Relaxed structures: TiCu

One point defect at a time was put into TiCu: Cu vacancy; Ti-on-Cu antisite. The perfect cell has 36 atoms. Its lattice was held, and the atoms relaxed.

A neutral Cu vacancy in TiCu (P-6m2), 36-atom cell, relaxed in PBE (GPAW):
{"group": "P-6m2", "cell": {"a": 8.14, "c": 9.129}, "sites": [["Cu", "1b", 0, 0, 0.5], ["Cu", "1c", "1/3", "2/3", 0], ["Cu", "1d", "1/3", "2/3", 0.5], ["Cu", "1e", "2/3", "1/3", 0], ["Cu", "1f", "2/3", "1/3", 0.5], ["Cu", "6l", 0.011, 0.3484, 0], ["Cu", "6m", 0.3279, 0.0067, 0.5], ["Ti", "6n", 0.2208, 0.4416, 0.2574], ["Ti", "6n", 0.2223, 0.1111, 0.2268], ["Ti", "6n", 0.5552, 0.1103, 0.2569]]}

A neutral Ti-on-Cu antisite in TiCu (P-6m2), 36-atom cell, relaxed in PBE (GPAW):
{"group": "P-6m2", "cell": {"a": 8.14, "c": 9.129}, "sites": [["Cu", "1b", 0, 0, 0.5], ["Cu", "1c", "1/3", "2/3", 0], ["Cu", "1d", "1/3", "2/3", 0.5], ["Cu", "1e", "2/3", "1/3", 0], ["Cu", "1f", "2/3", "1/3", 0.5], ["Cu", "6l", 0.3393, 0.0114, 0], ["Cu", "6m", 0.0127, 0.3459, 0.5], ["Ti", "1a", 0, 0, 0], ["Ti", "6n", 0.2176, 0.4351, 0.2354], ["Ti", "6n", 0.2289, 0.1145, 0.2683], ["Ti", "6n", 0.5525, 0.1049, 0.2505]]}
